Relaxed structures: HfZrMoZn

In HfZrMoZn, one Zr atom in 8 was replaced by Ti, V or Nb. All runs used one cell of 32 atoms, in which the atoms and the lattice relaxed.

Ti substituting for Zr in HfZrMoZn (P4mm), 1 in 8, relaxed in r2SCAN:
{"group": "I4mm", "cell": {"a": 9.558, "c": 12.771}, "sites": [["Hf", "2a", 0, 0, 0.5011], ["Hf", "2a", 0, 0, 0.9982], ["Hf", "4b", 0, 0.5, 0.4983], ["Hf", "8c", 0.2496, 0.2496, 0.4997], ["Mo", "8d", 0, 0.2473, 0.6211], ["Mo", "8d", 0, 0.2505, 0.118], ["Ti", "2a", 0, 0, 0.7335], ["Zn", "8d", 0, 0.2427, 0.869], ["Zn", "8d", 0, 0.2479, 0.3724], ["Zr", "2a", 0, 0, 0.2397], ["Zr", "4b", 0, 0.5, 0.2408], ["Zr", "8c", 0.2487, 0.2487, 0.7409]]}

Ti substituting for Zr in HfZrMoZn (P4mm), 1 in 8, relaxed in PBEsol:
{"group": "I4mm", "cell": {"a": 9.486, "c": 12.588}, "sites": [["Hf", "2a", 0, 0, 0.5005], ["Hf", "2a", 0, 0, 0.998], ["Hf", "4b", 0, 0.5, 0.498], ["Hf", "8c", 0.2497, 0.2497, 0.4992], ["Mo", "8d", 0, 0.2473, 0.6213], ["Mo", "8d", 0, 0.2504, 0.1184], ["Ti", "2a", 0, 0, 0.7342], ["Zn", "8d", 0, 0.2429, 0.8686], ["Zn", "8d", 0, 0.2482, 0.3719], ["Zr", "2a", 0, 0, 0.2405], ["Zr", "4b", 0, 0.5, 0.2416], ["Zr", "8c", 0.2488, 0.2488, 0.7415]]}

V substituting for Zr in HfZrMoZn (P4mm), 1 in 8, relaxed in r2SCAN:
{"group": "I4mm", "cell": {"a": 9.537, "c": 12.753}, "sites": [["Hf", "2a", 0, 0, 0.5005], ["Hf", "2a", 0, 0, 0.9972], ["Hf", "4b", 0, 0.5, 0.4987], ["Hf", "8c", 0.2496, 0.2496, 0.4998], ["Mo", "8d", 0, 0.2435, 0.6238], ["Mo", "8d", 0, 0.2512, 0.1178], ["V", "2a", 0, 0, 0.7266], ["Zn", "8d", 0, 0.2381, 0.8668], ["Zn", "8d", 0, 0.2471, 0.3727], ["Zr", "2a", 0, 0, 0.239], ["Zr", "4b", 0, 0.5, 0.2424], ["Zr", "8c", 0.2489, 0.2489, 0.7415]]}

V substituting for Zr in HfZrMoZn (P4mm), 1 in 8, relaxed in PBEsol:
{"group": "I4mm", "cell": {"a": 9.466, "c": 12.572}, "sites": [["Hf", "2a", 0, 0, 0.5], ["Hf", "2a", 0, 0, 0.997], ["Hf", "4b", 0, 0.5, 0.4983], ["Hf", "8c", 0.2497, 0.2497, 0.4992], ["Mo", "8d", 0, 0.2439, 0.6237], ["Mo", "8d", 0, 0.251, 0.1183], ["V", "2a", 0, 0, 0.7279], ["Zn", "8d", 0, 0.2385, 0.8665], ["Zn", "8d", 0, 0.2475, 0.3722], ["Zr", "2a", 0, 0, 0.2399], ["Zr", "4b", 0, 0.5, 0.2431], ["Zr", "8c", 0.2489, 0.2489, 0.742]]}

Nb substituting for Zr in HfZrMoZn (P4mm), 1 in 8, relaxed in r2SCAN:
{"group": "I4mm", "cell": {"a": 9.57, "c": 12.761}, "sites": [["Hf", "2a", 0, 0, 0.4996], ["Hf", "2a", 0, 0, 0.9963], ["Hf", "4b", 0, 0.5, 0.4989], ["Hf", "8c", 0.2497, 0.2497, 0.4993], ["Mo", "8d", 0, 0.2463, 0.6218], ["Mo", "8d", 0, 0.2507, 0.1176], ["Nb", "2a", 0, 0, 0.7345], ["Zn", "8d", 0, 0.2449, 0.8696], ["Zn", "8d", 0, 0.2483, 0.3724], ["Zr", "2a", 0, 0, 0.2385], ["Zr", "4b", 0, 0.5, 0.2414], ["Zr", "8c", 0.25, 0.25, 0.2407]]}

Nb substituting for Zr in HfZrMoZn (P4mm), 1 in 8, relaxed in PBEsol:
{"group": "I4mm", "cell": {"a": 9.498, "c": 12.577}, "sites": [["Hf", "2a", 0, 0, 0.4991], ["Hf", "2a", 0, 0, 0.996], ["Hf", "4b", 0, 0.5, 0.4985], ["Hf", "8c", 0.2497, 0.2497, 0.4988], ["Mo", "8d", 0, 0.2466, 0.6218], ["Mo", "8d", 0, 0.2505, 0.1181], ["Nb", "2a", 0, 0, 0.7358], ["Zn", "8d", 0, 0.2452, 0.8692], ["Zn", "8d", 0, 0.2486, 0.3718], ["Zr", "2a", 0, 0, 0.2394], ["Zr", "4b", 0, 0.5, 0.242], ["Zr", "8c", 0.25, 0.25, 0.7414]]}
